Relaxed structures: RbLuSe2

A uniaxial stress strained RbLuSe2 along [0001]. Positive strain is tensile. The atoms and the rest of the lattice relaxed, so that the only stress is the imposed one.

RbLuSe2 (R-3m), -3% uniaxial strain along [0001], relaxed in PBE (VASP):
{"group": "R-3m", "cell": {"a": 4.195, "c": 23.216}, "sites": [["Lu", "3b", 0, 0, 0.5], ["Rb", "3a", 0, 0, 0], ["Se", "6c", 0, 0, 0.2311]]}

RbLuSe2 (R-3m), -1.5% uniaxial strain along [0001], relaxed in PBE (VASP):
{"group": "R-3m", "cell": {"a": 4.179, "c": 23.575}, "sites": [["Lu", "3b", 0, 0, 0.5], ["Rb", "3a", 0, 0, 0], ["Se", "6c", 0, 0, 0.2309]]}

RbLuSe2 (R-3m), +1.5% uniaxial strain along [0001], relaxed in PBE (VASP):
{"group": "R-3m", "cell": {"a": 4.152, "c": 24.293}, "sites": [["Lu", "3b", 0, 0, 0.5], ["Rb", "3a", 0, 0, 0], ["Se", "6c", 0, 0, 0.2303]]}

RbLuSe2 (R-3m), +3% uniaxial strain along [0001], relaxed in PBE (VASP):
{"group": "R-3m", "cell": {"a": 4.14, "c": 24.652}, "sites": [["Lu", "3b", 0, 0, 0.5], ["Rb", "3a", 0, 0, 0], ["Se", "6c", 0, 0, 0.2299]]}

RbLuSe2 (R-3m), +3% uniaxial strain along [0001], other dimensions held, relaxed in PBE (VASP):
{"group": "R-3m", "cell": {"a": 4.165, "c": 24.652}, "sites": [["Lu", "3b", 0, 0, 0.5], ["Rb", "3a", 0, 0, 0], ["Se", "6c", 0, 0, 0.2296]]}
